Relaxed structures: Hf3CoRu2B3

Biaxial strain was applied to Hf3CoRu2B3 in the (100) plane. Positive strain is tensile. Indices refer to the conventional cell of the ordered crystal (Amm2). On the hexagonal axes of the simpler crystal in which Co and Ru aren't told apart, (100) is of the type {0001}. The atoms and the rest of the lattice relaxed, so that the only stress is the imposed one.

Hf3CoRu2B3 (Amm2), -1% biaxial strain in the (100) plane, relaxed in PBEsol (VASP):
{"group": "Amm2", "cell": {"a": 3.219, "b": 10.955, "c": 6.204}, "sites": [["B", "2b", 0.5, 0, 0.9852], ["B", "4d", 0, 0.1658, 0.5012], ["Co", "2a", 0, 0, 0.7579], ["Hf", "2b", 0.5, 0, 0.4197], ["Hf", "4e", 0.5, 0.2039, 0.796], ["Ru", "4d", 0, 0.1208, 0.1214]]}

Hf3CoRu2B3 (Amm2), +1% biaxial strain in the (100) plane, relaxed in PBEsol (VASP):
{"group": "Amm2", "cell": {"a": 3.168, "b": 11.176, "c": 6.33}, "sites": [["B", "2b", 0.5, 0, 0.9854], ["B", "4d", 0, 0.1664, 0.4999], ["Co", "2a", 0, 0, 0.7604], ["Hf", "2b", 0.5, 0, 0.4191], ["Hf", "4e", 0.5, 0.2033, 0.796], ["Ru", "4d", 0, 0.1205, 0.1216]]}

Hf3CoRu2B3 (Amm2), +2% biaxial strain in the (100) plane, relaxed in PBEsol (VASP):
{"group": "Amm2", "cell": {"a": 3.144, "b": 11.287, "c": 6.392}, "sites": [["B", "2b", 0.5, 0, 0.9863], ["B", "4d", 0, 0.1666, 0.4993], ["Co", "2a", 0, 0, 0.7615], ["Hf", "2b", 0.5, 0, 0.4186], ["Hf", "4e", 0.5, 0.2031, 0.796], ["Ru", "4d", 0, 0.1203, 0.1215]]}

Hf3CoRu2B3 (Amm2), +2% biaxial strain in the (100) plane, other dimensions held, relaxed in PBEsol (VASP):
{"group": "Amm2", "cell": {"a": 3.191, "b": 11.287, "c": 6.392}, "sites": [["B", "2b", 0.5, 0, 0.9858], ["B", "4d", 0, 0.1665, 0.4995], ["Co", "2a", 0, 0, 0.7617], ["Hf", "2b", 0.5, 0, 0.4187], ["Hf", "4e", 0.5, 0.2033, 0.7961], ["Ru", "4d", 0, 0.1202, 0.1213]]}
